Relaxed structures: Pd5Se8

One point defect at a time was put into Pd5Se8: Pd vacancy (6-fold site); O interstitial. The perfect cell has 26 atoms. Its lattice was held, and the atoms relaxed.

A neutral Pd vacancy (6-fold site) in Pd5Se8 (I-4m2), 26-atom cell, relaxed in r2SCAN:
25
Lattice="0 5.2453 -5.2452 0 5.2453 5.2452 10.4903 0 0" pbc="T T T"
Pd 10.455 5.192 -5.192
Se 6.485 4.044 -4.044
Pd 3.968 3.895 -3.895
Se 1.415 3.763 -3.763
Se 9.062 6.645 -3.763
Se 6.562 6.711 -1.465
Se 1.342 1.372 -1.372
Se 3.793 3.761 -1.367
Se 9.062 9.009 -1.399
Se 7.016 1.265 -1.265
Pd 9.13 6.504 -1.258
Pd 1.263 3.882 -1.244
Se 9.227 3.991 -1.185
Se 1.151 6.398 -1.152
Pd 5.144 5.277 -0.032
Se 4.105 1.073 0.602
Pd 6.554 1.301 1.176
Pd 9.172 3.925 1.32
Se 1.185 3.987 1.258
Se 9.227 6.431 1.254
Se 6.633 3.865 1.38
Pd 1.263 6.49 1.363
Se 3.793 6.612 1.483
Pd 6.553 4.07 3.945
Se 4.104 4.644 4.172

A neutral Pd vacancy (6-fold site) in Pd5Se8 (I-4m2), 26-atom cell, relaxed in PBEsol (doubtful: it relaxed to a cell whose proportions differ from the given one's by over 8%):
25
Lattice="0 5.1933 -5.1925 0 5.1933 5.1925 10.3849 0 0" pbc="T T T"
Pd 10.338 5.113 -5.112
Se 6.391 4.04 -4.039
Pd 3.912 3.898 -3.897
Se 1.405 3.706 -3.705
Se 8.956 6.563 -3.71
Se 6.478 6.667 -1.474
Se 3.777 3.694 -1.37
Se 8.956 8.904 -1.369
Se 1.38 1.307 -1.306
Se 7.003 1.298 -1.299
Pd 1.265 3.8 -1.203
Se 9.132 3.911 -1.164
Pd 9.011 6.414 -1.22
Se 1.113 6.294 -1.101
Pd 5.086 5.239 -0.045
Se 4.053 1.14 0.539
Pd 6.471 1.323 1.132
Se 6.572 3.849 1.344
Se 1.194 3.911 1.282
Pd 9.09 3.87 1.323
Se 9.132 6.357 1.283
Pd 1.265 6.397 1.393
Se 3.777 6.564 1.499
Pd 6.471 4.061 3.869
Se 4.053 4.653 4.052
